Crystal record: V3In9Si (P63/mmc)

The starting structure is that of Mn3Al9Si (P63/mmc), with Mn replaced by V, and Al replaced by In.

Method
VASP relaxed the atoms and the lattice in PBE, with PBE PAW potentials (Si, V_pv, In_d), a 520 eV cutoff, Gaussian smearing of 0.1 eV and 4×4×3 k-points along the computed cell's own vectors. The spins are collinear and spin–orbit coupling is left out, so no moment has an orbital part. An atom's moment is the part within a sphere round it, so the atoms' moments needn't add up to the cell's.

Computing times, on virtual CPUs of a shared Intel Xeon server
Method | k-points | Work | Runs | Total CPU time
PBE (VASP) | 4×4×3 | 1 cell of 26 atoms, relaxed | 4 | 4.2 h
A total includes any relaxation, mostly from another method's geometry, and further runs for band edges, spin states, other properties or references, whose cells and meshes can differ.

The PBE formation energy is against the pure elements, each relaxed by the same method, and has no fitted corrections. In a test on known compounds, such values lay typically 0.05 eV per atom from measured enthalpies, and over 0.18 in one case of ten.

Structure
The crystal is hexagonal (P63/mmc). Its 26-atom cell in POSCAR format:
V3In9Si
1.0
8.3589 0 0
-4.1795 7.239 0
0 0 8.9886
Si V In
2 6 18
Direct
0 0 0.5
0 0 0
0.7992 0.8996 0.75
0.1004 0.8996 0.75
0.8996 0.7992 0.25
0.2008 0.1004 0.25
0.8996 0.1004 0.25
0.1004 0.2008 0.75
0.7978 0.2022 0.9393
0.7978 0.2022 0.5607
0.2022 0.7978 0.0607
0.2022 0.4043 0.0607
0.5957 0.7978 0.0607
0.4043 0.2022 0.5607
0.4578 0.9155 0.75
0.5422 0.4578 0.25
0.9155 0.4578 0.25
0.7978 0.5957 0.5607
0.4578 0.5422 0.75
0.5422 0.0845 0.25
0.2022 0.4043 0.4393
0.0845 0.5422 0.75
0.4043 0.2022 0.9393
0.5957 0.7978 0.4393
0.2022 0.7978 0.4393
0.7978 0.5957 0.9393

Spin moments in μB, in the same order of atoms:
PBE: 0.00 0.00 0.00 0.00 0.00 0.00 0.00 0.00 0.00 0.00 0.00 0.00 0.00 0.00 0.00 0.00 0.00 0.00 0.00 0.00 0.00 0.00 0.00 0.00 0.00 0.00

Results
Property | Method and value
Net spin moment of the 26-atom cell | PBE gives 0.00 μB
Formation energy | PBE gives 0.066 eV/atom
Volume | PBE gives 20.92 Å³ per atom

In PBE the state given has no atom with a moment of 0.1 μB or more, and no gap or one of under 0.1 eV. Its spins started with sizes of 2.5 μB on V. The crystal was first relaxed from a start with parallel spins, and two other patterns of signs were then tried at that geometry. Both ended with much the same moments as the first. An order that wasn't tried may lie lower. The relaxation kept the symmetry of the atoms and their starting spins. Any distortions of under 0.02 Å were then averaged out.

As the formation energy is positive, the crystal is unstable against its elements in this method.